Relaxed structures: NbRuCo

In NbRuCo, every Ru atom was replaced by Al, Cu or Ir. Each began in the structure of NbRuCo, and the atoms and the lattice relaxed within its symmetry.

NbRuCo (P63/mmc), relaxed in PBEsol (our DFT code):
{"group": "P6_3/mmc", "cell": {"a": 4.2, "c": 5.269}, "sites": [["Co", "2d", "1/3", "2/3", 0.75], ["Nb", "2c", "1/3", "2/3", 0.25], ["Ru", "2a", 0, 0, 0]]}

NbRuCo (P63/mmc), relaxed in BEEF-vdW (VASP):
{"group": "P6_3/mmc", "cell": {"a": 4.258, "c": 5.34}, "sites": [["Co", "2d", "1/3", "2/3", 0.75], ["Nb", "2c", "1/3", "2/3", 0.25], ["Ru", "2a", 0, 0, 0]]}

NbRuCo (P63/mmc), relaxed in AM05 (VASP):
{"group": "P6_3/mmc", "cell": {"a": 4.208, "c": 5.254}, "sites": [["Co", "2d", "1/3", "2/3", 0.75], ["Nb", "2c", "1/3", "2/3", 0.25], ["Ru", "2a", 0, 0, 0]]}

NbRuCo (P63/mmc), relaxed in r2SCAN+rVV10 (our DFT code):
{"group": "P6_3/mmc", "cell": {"a": 4.206, "c": 5.291}, "sites": [["Co", "2d", "1/3", "2/3", 0.75], ["Nb", "2c", "1/3", "2/3", 0.25], ["Ru", "2a", 0, 0, 0]]}

NbRuCo (P63/mmc), relaxed in HSE06 (our DFT code):
{"group": "P6_3/mmc", "cell": {"a": 4.175, "c": 5.322}, "sites": [["Co", "2d", "1/3", "2/3", 0.75], ["Nb", "2c", "1/3", "2/3", 0.25], ["Ru", "2a", 0, 0, 0]]}

NbRuCo (P63/mmc), relaxed in HSE12 (our DFT code):
{"group": "P6_3/mmc", "cell": {"a": 4.164, "c": 5.321}, "sites": [["Co", "2d", "1/3", "2/3", 0.75], ["Nb", "2c", "1/3", "2/3", 0.25], ["Ru", "2a", 0, 0, 0]]}

NbAlCo (P63/mmc), unstable to distortion according to a learned potential, relaxed in PBEsol (our DFT code):
{"group": "P6_3/mmc", "cell": {"a": 4.285, "c": 5.256}, "sites": [["Al", "2a", 0, 0, 0], ["Co", "2d", "1/3", "2/3", 0.75], ["Nb", "2c", "1/3", "2/3", 0.25]]}

NbAlCo (P63/mmc), unstable to distortion according to a learned potential, relaxed in AM05 (VASP):
{"group": "P6_3/mmc", "cell": {"a": 4.29, "c": 5.261}, "sites": [["Al", "2a", 0, 0, 0], ["Co", "2d", "1/3", "2/3", 0.75], ["Nb", "2c", "1/3", "2/3", 0.25]]}

NbAlCo (P63/mmc), unstable to distortion according to a learned potential, relaxed in r2SCAN+rVV10 (our DFT code):
{"group": "P6_3/mmc", "cell": {"a": 4.294, "c": 5.263}, "sites": [["Al", "2a", 0, 0, 0], ["Co", "2d", "1/3", "2/3", 0.75], ["Nb", "2c", "1/3", "2/3", 0.25]]}

NbAlCo (P63/mmc), unstable to distortion according to a learned potential, relaxed in HSE06 (our DFT code) (doubtful: a missing or small moment may come from starting with too little spin, or none):
{"group": "P6_3/mmc", "cell": {"a": 4.28, "c": 5.257}, "sites": [["Al", "2a", 0, 0, 0], ["Co", "2d", "1/3", "2/3", 0.75], ["Nb", "2c", "1/3", "2/3", 0.25]]}

NbAlCo (P63/mmc), unstable to distortion according to a learned potential, relaxed in HSE12 (our DFT code) (doubtful: a missing or small moment may come from starting with too little spin, or none):
{"group": "P6_3/mmc", "cell": {"a": 4.271, "c": 5.246}, "sites": [["Al", "2a", 0, 0, 0], ["Co", "2d", "1/3", "2/3", 0.75], ["Nb", "2c", "1/3", "2/3", 0.25]]}

NbCuCo (P63/mmc), unstable to distortion according to a learned potential, relaxed in r2SCAN (our DFT code):
{"group": "P6_3/mmc", "cell": {"a": 4.308, "c": 4.923}, "sites": [["Co", "2d", "1/3", "2/3", 0.75], ["Cu", "2a", 0, 0, 0], ["Nb", "2c", "1/3", "2/3", 0.25]]}

NbCuCo (P63/mmc), unstable to distortion according to a learned potential, relaxed in PBEsol (our DFT code):
{"group": "P6_3/mmc", "cell": {"a": 4.291, "c": 4.892}, "sites": [["Co", "2d", "1/3", "2/3", 0.75], ["Cu", "2a", 0, 0, 0], ["Nb", "2c", "1/3", "2/3", 0.25]]}

NbCuCo (P63/mmc), unstable to distortion according to a learned potential, relaxed in AM05 (VASP):
{"group": "P6_3/mmc", "cell": {"a": 4.294, "c": 4.907}, "sites": [["Co", "2d", "1/3", "2/3", 0.75], ["Cu", "2a", 0, 0, 0], ["Nb", "2c", "1/3", "2/3", 0.25]]}

NbCuCo (P63/mmc), unstable to distortion according to a learned potential, relaxed in r2SCAN+rVV10 (our DFT code):
{"group": "P6_3/mmc", "cell": {"a": 4.295, "c": 4.907}, "sites": [["Co", "2d", "1/3", "2/3", 0.75], ["Cu", "2a", 0, 0, 0], ["Nb", "2c", "1/3", "2/3", 0.25]]}

NbCuCo (P63/mmc), unstable to distortion according to a learned potential, relaxed in HSE06 (our DFT code):
{"group": "P6_3/mmc", "cell": {"a": 4.331, "c": 4.84}, "sites": [["Co", "2d", "1/3", "2/3", 0.75], ["Cu", "2a", 0, 0, 0], ["Nb", "2c", "1/3", "2/3", 0.25]]}

NbCuCo (P63/mmc), unstable to distortion according to a learned potential, relaxed in HSE12 (our DFT code):
{"group": "P6_3/mmc", "cell": {"a": 4.334, "c": 4.807}, "sites": [["Co", "2d", "1/3", "2/3", 0.75], ["Cu", "2a", 0, 0, 0], ["Nb", "2c", "1/3", "2/3", 0.25]]}

NbIrCo (P63/mmc), relaxed in PBEsol (our DFT code):
{"group": "P6_3/mmc", "cell": {"a": 4.215, "c": 5.313}, "sites": [["Co", "2d", "1/3", "2/3", 0.75], ["Ir", "2a", 0, 0, 0], ["Nb", "2c", "1/3", "2/3", 0.25]]}

NbIrCo (P63/mmc), relaxed in BEEF-vdW (VASP):
{"group": "P6_3/mmc", "cell": {"a": 4.27, "c": 5.384}, "sites": [["Co", "2d", "1/3", "2/3", 0.75], ["Ir", "2a", 0, 0, 0], ["Nb", "2c", "1/3", "2/3", 0.25]]}

NbIrCo (P63/mmc), relaxed in AM05 (VASP):
{"group": "P6_3/mmc", "cell": {"a": 4.221, "c": 5.309}, "sites": [["Co", "2d", "1/3", "2/3", 0.75], ["Ir", "2a", 0, 0, 0], ["Nb", "2c", "1/3", "2/3", 0.25]]}

NbIrCo (P63/mmc), relaxed in r2SCAN+rVV10 (our DFT code):
{"group": "P6_3/mmc", "cell": {"a": 4.221, "c": 5.328}, "sites": [["Co", "2d", "1/3", "2/3", 0.75], ["Ir", "2a", 0, 0, 0], ["Nb", "2c", "1/3", "2/3", 0.25]]}

NbIrCo (P63/mmc), relaxed in HSE06 (our DFT code):
{"group": "P6_3/mmc", "cell": {"a": 4.202, "c": 5.331}, "sites": [["Co", "2d", "1/3", "2/3", 0.75], ["Ir", "2a", 0, 0, 0], ["Nb", "2c", "1/3", "2/3", 0.25]]}

NbIrCo (P63/mmc), relaxed in HSE12 (our DFT code):
{"group": "P6_3/mmc", "cell": {"a": 4.191, "c": 5.328}, "sites": [["Co", "2d", "1/3", "2/3", 0.75], ["Ir", "2a", 0, 0, 0], ["Nb", "2c", "1/3", "2/3", 0.25]]}

NbAlCo (P63/mmc), held on the lattice of NbRuCo, spin-polarized, relaxed in r2SCAN (our DFT code):
{"group": "P6_3/mmc", "cell": {"a": 4.216, "c": 5.307}, "sites": [["Al", "2a", 0, 0, 0], ["Co", "2d", "1/3", "2/3", 0.75], ["Nb", "2c", "1/3", "2/3", 0.25]]}

NbAlCo (P63/mmc), held on the lattice of NbRuCo, spin-polarized, relaxed in PBEsol (our DFT code):
{"group": "P6_3/mmc", "cell": {"a": 4.2, "c": 5.269}, "sites": [["Al", "2a", 0, 0, 0], ["Co", "2d", "1/3", "2/3", 0.75], ["Nb", "2c", "1/3", "2/3", 0.25]]}

NbAlCo (P63/mmc), held on the lattice of NbRuCo, spin-polarized, relaxed in AM05 (VASP):
{"group": "P6_3/mmc", "cell": {"a": 4.208, "c": 5.254}, "sites": [["Al", "2a", 0, 0, 0], ["Co", "2d", "1/3", "2/3", 0.75], ["Nb", "2c", "1/3", "2/3", 0.25]]}

NbAlCo (P63/mmc), held on the lattice of NbRuCo, spin-polarized, relaxed in r2SCAN+rVV10 (our DFT code):
{"group": "P6_3/mmc", "cell": {"a": 4.206, "c": 5.291}, "sites": [["Al", "2a", 0, 0, 0], ["Co", "2d", "1/3", "2/3", 0.75], ["Nb", "2c", "1/3", "2/3", 0.25]]}

NbAlCo (P63/mmc), held on the lattice of NbRuCo, spin-polarized, relaxed in HSE06 (our DFT code) (doubtful):
{"group": "P6_3/mmc", "cell": {"a": 4.175, "c": 5.321}, "sites": [["Al", "2a", 0, 0, 0], ["Co", "2d", "1/3", "2/3", 0.75], ["Nb", "2c", "1/3", "2/3", 0.25]]}

NbAlCo (P63/mmc), held on the lattice of NbRuCo, spin-polarized, relaxed in HSE12 (our DFT code) (doubtful):
{"group": "P6_3/mmc", "cell": {"a": 4.164, "c": 5.321}, "sites": [["Al", "2a", 0, 0, 0], ["Co", "2d", "1/3", "2/3", 0.75], ["Nb", "2c", "1/3", "2/3", 0.25]]}
